Relaxed structures: KNaIn2I4

In KNaIn2I4, a fraction x of the I atoms was replaced by Br. Every composition used one cell of 8 atoms with 4 of these sites, and the atoms and the lattice relaxed.

KNaIn2I3Br (Pm), relaxed in PBEsol (our DFT code):
{"group": "Pm", "cell": {"a": 8.137, "b": 4.732, "c": 8.271, "beta": 108.31}, "sites": [["Br", "1a", 0.2765, 0, 0.7784], ["I", "1a", 0.749, 0, 0.2537], ["I", "1b", 0.2591, 0.5, 0.238], ["I", "1b", 0.7365, 0.5, 0.7533], ["In", "1a", 0.4876, 0, 0.5062], ["In", "1b", 0.007, 0.5, 0.504], ["K", "1a", 0.0053, 0, 0.9886], ["Na", "1b", 0.479, 0.5, 0.9779]]}

KNaIn2I3Br (Pm), relaxed in r2SCAN (our DFT code):
{"group": "Pm", "cell": {"a": 8.261, "b": 4.793, "c": 8.454, "beta": 107.75}, "sites": [["Br", "1a", 0.289, 0, 0.7915], ["I", "1a", 0.7535, 0, 0.2548], ["I", "1b", 0.2567, 0.5, 0.2331], ["I", "1b", 0.7347, 0.5, 0.7551], ["In", "1a", 0.4832, 0, 0.5099], ["In", "1b", 0.0015, 0.5, 0.495], ["K", "1a", 0.0057, 0, 0.985], ["Na", "1b", 0.4757, 0.5, 0.9757]]}

KNaIn2I2Br2 (P2/m), relaxed in PBEsol (our DFT code):
{"group": "P2/m", "cell": {"a": 8.129, "b": 4.61, "c": 8.233, "beta": 110.2}, "sites": [["Br", "2n", 0.2532, 0.5, 0.2465], ["I", "2m", 0.2681, 0, 0.7676], ["In", "1f", 0, 0.5, 0.5], ["In", "1g", 0.5, 0, 0.5], ["K", "1a", 0, 0, 0], ["Na", "1e", 0.5, 0.5, 0]]}

KNaIn2I2Br2 (P2/m), relaxed in r2SCAN (our DFT code):
{"group": "P2/m", "cell": {"a": 8.233, "b": 4.661, "c": 8.39, "beta": 110.0}, "sites": [["Br", "2n", 0.254, 0.5, 0.2405], ["I", "2m", 0.2693, 0, 0.7702], ["In", "1f", 0, 0.5, 0.5], ["In", "1g", 0.5, 0, 0.5], ["K", "1a", 0, 0, 0], ["Na", "1e", 0.5, 0.5, 0]]}

KNaIn2I2Br2 (P2/m), relaxed in LDA (SIESTA):
{"group": "P2/m", "cell": {"a": 7.938, "b": 4.508, "c": 8.11, "beta": 109.83}, "sites": [["Br", "2n", 0.2538, 0.5, 0.2406], ["I", "2m", 0.2695, 0, 0.7712], ["In", "1f", 0, 0.5, 0.5], ["In", "1g", 0.5, 0, 0.5], ["K", "1a", 0, 0, 0], ["Na", "1e", 0.5, 0.5, 0]]}

KNaIn2IBr3 (Pm), relaxed in PBEsol (our DFT code):
{"group": "Pm", "cell": {"a": 7.908, "b": 4.544, "c": 8.1, "beta": 109.52}, "sites": [["Br", "1a", 0.2771, 0, 0.7825], ["Br", "1b", 0.2514, 0.5, 0.234], ["Br", "1b", 0.7382, 0.5, 0.7514], ["I", "1a", 0.7406, 0, 0.2448], ["In", "1a", 0.4868, 0, 0.5031], ["In", "1b", 0.0172, 0.5, 0.5088], ["K", "1a", 0.0007, 0, 0.9875], ["Na", "1b", 0.4879, 0.5, 0.9879]]}

KNaIn2IBr3 (Pm), relaxed in r2SCAN (our DFT code):
{"group": "Pm", "cell": {"a": 7.963, "b": 4.596, "c": 8.264, "beta": 109.32}, "sites": [["Br", "1a", 0.2838, 0, 0.7912], ["Br", "1b", 0.2501, 0.5, 0.2248], ["Br", "1b", 0.7353, 0.5, 0.7511], ["I", "1a", 0.7434, 0, 0.2473], ["In", "1a", 0.4825, 0, 0.5022], ["In", "1b", 0.0205, 0.5, 0.5079], ["K", "1a", 0.998, 0, 0.9842], ["Na", "1b", 0.4865, 0.5, 0.9913]]}

KNaIn2Br4 (P2/m), relaxed in PBEsol (our DFT code):
{"group": "P2/m", "cell": {"a": 7.784, "b": 4.491, "c": 7.936, "beta": 109.01}, "sites": [["Br", "2m", 0.2669, 0, 0.7687], ["Br", "2n", 0.2582, 0.5, 0.2378], ["In", "1f", 0, 0.5, 0.5], ["In", "1g", 0.5, 0, 0.5], ["K", "1a", 0, 0, 0], ["Na", "1e", 0.5, 0.5, 0]]}

KNaIn2Br4 (P2/m), relaxed in LDA (SIESTA):
{"group": "P2/m", "cell": {"a": 7.598, "b": 4.388, "c": 7.836, "beta": 108.82}, "sites": [["Br", "2m", 0.2694, 0, 0.7732], ["Br", "2n", 0.2579, 0.5, 0.2337], ["In", "1f", 0, 0.5, 0.5], ["In", "1g", 0.5, 0, 0.5], ["K", "1a", 0, 0, 0], ["Na", "1e", 0.5, 0.5, 0]]}
